Relaxed structures: CsCl

Films of CsCl with (110) faces were cut to different thicknesses. Each has the bulk's composition, and bare surfaces. The in-plane lattice was held at the bulk's, and all atoms relaxed.

The (110) surface of CsCl (Pm-3m), 5.7 Å film, relaxed in PBEsol (Quantum ESPRESSO):
4
Lattice="4.0628 0 0 0 5.7457 0 0 0 15.8729" pbc="T T F"
Cs 0 2.873 6.548
Cl 2.031 0 6.578
Cs 0 0 9.325
Cl 2.031 2.873 9.294

The (110) surface of CsCl (Pm-3m), 5.7 Å film, relaxed in PBE (SIESTA):
4
Lattice="4.199 0 0 0 5.9383 0 0 0 15.8729" pbc="T T F"
Cs 0 2.969 6.51
Cl 2.1 0 6.555
Cl 2.1 2.969 9.318
Cs 0 0 9.363

The (110) surface of CsCl (Pm-3m), 11.5 Å film, relaxed in PBEsol (Quantum ESPRESSO) (doubtful):
8
Lattice="4.0628 0 0 0 5.7457 0 0 0 21.6187" pbc="T T F"
Cs 0 2.873 6.547
Cl 2.031 0 6.557
Cl 2.031 2.873 9.348
Cs 0 0 9.37
Cs 0 2.873 12.249
Cl 2.031 0 12.271
Cs 0 0 15.072
Cl 2.031 2.873 15.061

The (110) surface of CsCl (Pm-3m), 11.5 Å film, relaxed in PBE (SIESTA):
8
Lattice="4.199 0 0 0 5.9383 0 0 0 21.6187" pbc="T T F"
Cl 2.1 0 6.433
Cs 0 2.969 6.412
Cs 0 0 9.319
Cl 2.1 2.969 9.294
Cl 2.1 0 12.325
Cs 0 2.969 12.3
Cs 0 0 15.207
Cl 2.1 2.969 15.185

The (110) surface of CsCl (Pm-3m), 17.2 Å film, relaxed in PBEsol (Quantum ESPRESSO):
12
Lattice="4.0628 0 0 0 5.7457 0 0 0 27.3645" pbc="T T F"
Cs 0 2.873 6.546
Cl 2.031 0 6.554
Cs 0 0 9.367
Cl 2.031 2.873 9.352
Cs 0 2.873 12.243
Cl 2.031 0 12.253
Cs 0 0 15.121
Cl 2.031 2.873 15.111
Cl 2.031 0 18.013
Cs 0 2.873 17.997
Cs 0 0 20.818
Cl 2.031 2.873 20.811

The (110) surface of CsCl (Pm-3m), 17.2 Å film, relaxed in PBE (SIESTA):
12
Lattice="4.199 0 0 0 5.9383 0 0 0 27.3645" pbc="T T F"
Cl 2.1 0 6.335
Cs 0 2.969 6.317
Cs 0 0 9.223
Cl 2.1 2.969 9.205
Cl 2.1 0 12.207
Cs 0 2.969 12.197
Cs 0 0 15.167
Cl 2.1 2.969 15.157
Cs 0 2.969 18.142
Cl 2.1 0 18.16
Cs 0 0 21.047
Cl 2.1 2.969 21.029

The (110) surface of CsCl (Pm-3m), 23.0 Å film, relaxed in PBEsol (Quantum ESPRESSO):
16
Lattice="4.0628 0 0 0 5.7457 0 0 0 33.1103" pbc="T T F"
Cs 0 2.873 6.547
Cl 2.031 0 6.553
Cs 0 0 9.368
Cl 2.031 2.873 9.353
Cs 0 2.873 12.243
Cl 2.031 0 12.251
Cs 0 0 15.119
Cl 2.031 2.873 15.115
Cl 2.031 0 17.996
Cs 0 2.873 17.991
Cs 0 0 20.867
Cl 2.031 2.873 20.86
Cs 0 2.873 23.742
Cl 2.031 0 23.757
Cs 0 0 26.564
Cl 2.031 2.873 26.557

The (110) surface of CsCl (Pm-3m), 23.0 Å film, relaxed in PBE (SIESTA):
16
Lattice="4.199 0 0 0 5.9383 0 0 0 33.1103" pbc="T T F"
Cl 2.1 0 6.242
Cs 0 2.969 6.224
Cs 0 0 9.131
Cl 2.1 2.969 9.114
Cl 2.1 0 12.113
Cs 0 2.969 12.105
Cs 0 0 15.073
Cl 2.1 2.969 15.069
Cl 2.1 0 18.041
Cs 0 2.969 18.037
Cs 0 0 21.005
Cl 2.1 2.969 20.997
Cl 2.1 0 23.996
Cs 0 2.969 23.98
Cs 0 0 26.886
Cl 2.1 2.969 26.868
